Relaxed structures: SrMg2Au4Al

Films of SrMg2Au4Al with (10-10) faces were cut to different thicknesses. Each has the bulk's composition, and bare surfaces. Indices refer to the conventional cell of the ordered crystal (R-3m). The in-plane lattice was held at the bulk's, and all atoms relaxed.

SrMg2Au4Al (R-3m), relaxed in PBEsol:
{"group": "R-3m", "cell": {"a": 4.524, "c": 27.356}, "sites": [["Al", "3b", 0, 0, 0.5], ["Au", "6c", 0, 0, 0.1359], ["Au", "6c", 0, 0, 0.4042], ["Mg", "6c", 0, 0, 0.2385], ["Sr", "3a", 0, 0, 0]]}

The (10-10) surface of SrMg2Au4Al (R-3m), 3.9 Å film, relaxed in r2SCAN:
24
Lattice="4.5227 0 0 0 28.0326 0 0 0 15.6103" pbc="T T F"
Al 2.261 25.826 5.782
Sr 2.261 8.591 6.169
Au 0 24.685 6.247
Au 2.261 0.344 6.316
Mg 2.261 2.99 6.287
Au 2.261 5.592 6.665
Mg 2.261 23.233 6.936
Mg 0 27.225 7.148
Au 2.261 11.553 7.296
Au 2.261 20.659 7.429
Au 0 1.985 7.578
Al 0 4.672 7.805
Sr 0 18.688 7.805
Au 0 7.359 8.033
Au 2.261 16.718 8.181
Au 2.261 25.824 8.314
Mg 0 10.152 8.463
Mg 2.261 14.144 8.675
Au 2.261 3.752 8.945
Mg 2.261 6.354 9.323
Au 2.261 9 9.294
Sr 2.261 0.753 9.441
Au 0 12.692 9.364
Al 2.261 11.551 9.829

The (10-10) surface of SrMg2Au4Al (R-3m), 3.9 Å film, relaxed in PBEsol:
24
Lattice="4.5242 0 0 0 27.3558 0 0 0 15.6103" pbc="T T F"
Al 2.262 25.194 5.651
Au 0 24.068 6.083
Mg 2.262 2.934 6.219
Sr 2.262 8.458 6.155
Au 2.262 0.317 6.382
Au 2.262 5.522 6.733
Mg 2.262 22.633 6.849
Mg 0 26.491 7.218
Au 2.262 11.34 7.408
Au 2.262 20.092 7.39
Au 0 1.914 7.567
Al 0 4.559 7.805
Sr 0 18.237 7.805
Au 0 7.204 8.044
Au 2.262 16.382 8.221
Au 2.262 25.135 8.202
Mg 0 9.983 8.393
Mg 2.262 13.841 8.761
Au 2.262 3.596 8.877
Au 2.262 8.802 9.228
Mg 2.262 6.184 9.392
Sr 2.262 0.661 9.456
Au 0 12.407 9.527
Al 2.262 11.28 9.959

The (10-10) surface of SrMg2Au4Al (R-3m), 5.2 Å film, relaxed in r2SCAN:
32
Lattice="4.5227 0 0 0 28.0326 0 0 0 16.9154" pbc="T T F"
Au 2.261 24.707 5.445
Mg 2.261 3.177 5.6
Au 2.261 5.797 6.407
Au 0 2.164 6.546
Al 0 4.793 6.744
Mg 0 24.654 6.812
Sr 2.261 27.659 6.817
Sr 2.261 8.97 6.921
Al 2.261 22.759 7.064
Au 2.261 14.544 7.686
Mg 0 13.011 7.793
Mg 2.261 17.447 7.76
Au 0 22.006 7.879
Au 0 7.11 8.104
Au 2.261 20.196 8.111
Au 2.261 2.606 8.443
Au 0 16.082 8.473
Au 2.261 11.578 8.812
Au 0 26.525 8.805
Au 2.261 24.715 9.037
Mg 2.261 5.677 9.123
Mg 0 1.242 9.155
Au 0 4.144 9.23
Al 0 23.962 9.851
Sr 0 9.718 9.995
Sr 0 19.062 10.099
Mg 2.261 22.067 10.104
Al 2.261 13.895 10.172
Au 2.261 16.525 10.37
Au 0 12.891 10.508
Mg 0 15.512 11.315
Au 0 22.014 11.47

The (10-10) surface of SrMg2Au4Al (R-3m), 5.2 Å film, relaxed in PBEsol:
32
Lattice="4.5242 0 0 0 27.3558 0 0 0 16.9154" pbc="T T F"
Au 2.262 24.046 5.421
Mg 2.262 3.09 5.513
Au 0 2.016 6.456
Au 2.262 5.619 6.555
Mg 0 24.038 6.773
Sr 2.262 26.988 6.765
Al 0 4.552 6.884
Sr 2.262 8.747 6.924
Al 2.262 22.148 7.083
Au 2.262 14.14 7.51
Mg 0 12.627 7.644
Mg 2.262 16.931 7.81
Au 0 21.413 7.942
Au 0 6.911 8.123
Au 2.262 19.665 8.169
Au 2.262 2.741 8.336
Au 0 15.497 8.579
Au 0 25.928 8.747
Au 2.262 11.326 8.792
Au 2.262 24.18 8.973
Mg 0 1.306 9.106
Mg 2.262 5.61 9.272
Au 0 4.097 9.406
Al 0 23.445 9.833
Sr 0 9.49 9.991
Al 2.262 13.685 10.032
Mg 2.262 21.555 10.143
Sr 0 18.605 10.15
Au 0 12.619 10.36
Au 2.262 16.221 10.459
Mg 0 15.147 11.403
Au 0 21.547 11.494
